Orthorhombic CdSnAsBi from first principles

This crystal was derived from CdSnAsSb (I212121) by replacing Sb by Bi.

Method
r2SCAN: meta-GGA DFT, gave the structure
PBEsol: plane-wave DFT, relaxed for itself
PET-MAD-S 1.6: machine-learned potential, relaxed for itself

Computing times, on virtual CPUs of a shared Intel Xeon server
Method | k-points | One run
r2SCAN | 6×6×6 | 3.9 min on 1 CPU
PBEsol | 6×6×6 | 2.7 min on 1 CPU
r2SCAN+SOC | 6×6×6 | 2.1 min on 4 CPUs
HSE06 | 3×3×3 | 77 s on 2 CPUs
PET-MAD-S 1.6 | n/a | under 1 s on 1 CPU
One run is the wall time to compute the 8-atom cell from scratch, at fixed geometry with those k-points, plus any analysis of its bands, orbitals and charges, which differs between methods. Semilocal runs correct the energies, forces and stresses of HSE06 for a coarse k-mesh, and a single run's time leaves them out.

Structure
data_CdSnAsBi
_symmetry_space_group_name_H-M 'I212121'
_symmetry_Int_Tables_number 24
_cell_length_a 6.289
_cell_length_b 6.509
_cell_length_c 12.847
_cell_angle_alpha 90
_cell_angle_beta 90
_cell_angle_gamma 90
loop_
_atom_site_label
_atom_site_fract_x
_atom_site_fract_y
_atom_site_fract_z
As1 0.25 0.0177 0
Cd1 0 0.25 0.5996
Sn1 0 0.25 0.1209
Bi1 0.7253 0 0.25

Properties
Property | Method and value
Formation energy (eV/atom) | r2SCAN gives −0.049, PBEsol gives 0.038, PET-MAD-S 1.6 gives −0.049
Volume per atom (Å³) | r2SCAN gives 32.87, PBEsol gives 32.22, PET-MAD-S 1.6 gives 32.80
Bulk modulus (GPa) | PBEsol gives 42, PET-MAD-S 1.6 gives 43
Shear modulus (GPa) | PBEsol gives 16, PET-MAD-S 1.6 gives 17
Debye temperature from elasticity (K) | PBEsol gives 161, PET-MAD-S 1.6 gives 169

It has no band gap in r2SCAN.

Stability
At 0 K, r2SCAN finds no imaginary vibration at the zone centre.